Relaxed structures: Ca2ZnN2

Biaxial strain was applied to Ca2ZnN2 in the (001) plane. Positive strain is tensile. The atoms and the rest of the lattice relaxed, so that the only stress is the imposed one.

Ca2ZnN2 (I4/mmm), +2.4% biaxial strain in the (001) plane, relaxed in PBEsol (VASP):
{"group": "I4/mmm", "cell": {"a": 3.635, "c": 12.361}, "sites": [["Ca", "4e", 0, 0, 0.3367], ["N", "4e", 0, 0, 0.1473], ["Zn", "2a", 0, 0, 0]]}

Ca2ZnN2 (I4/mmm), +2.4% biaxial strain in the (001) plane, relaxed in PBE (GPAW):
{"group": "I4/mmm", "cell": {"a": 3.683, "c": 12.51}, "sites": [["Ca", "4e", 0, 0, 0.3364], ["N", "4e", 0, 0, 0.1471], ["Zn", "2a", 0, 0, 0]]}

Ca2ZnN2 (I4/mmm), +2.4% biaxial strain in the (001) plane, other dimensions held, relaxed in PBEsol (VASP):
{"group": "I4/mmm", "cell": {"a": 3.635, "c": 12.462}, "sites": [["Ca", "4e", 0, 0, 0.3363], ["N", "4e", 0, 0, 0.1467], ["Zn", "2a", 0, 0, 0]]}

Ca2ZnN2 (I4/mmm), +2.4% biaxial strain in the (001) plane, other dimensions held, relaxed in PBE (GPAW):
{"group": "I4/mmm", "cell": {"a": 3.683, "c": 12.616}, "sites": [["Ca", "4e", 0, 0, 0.336], ["N", "4e", 0, 0, 0.1465], ["Zn", "2a", 0, 0, 0]]}
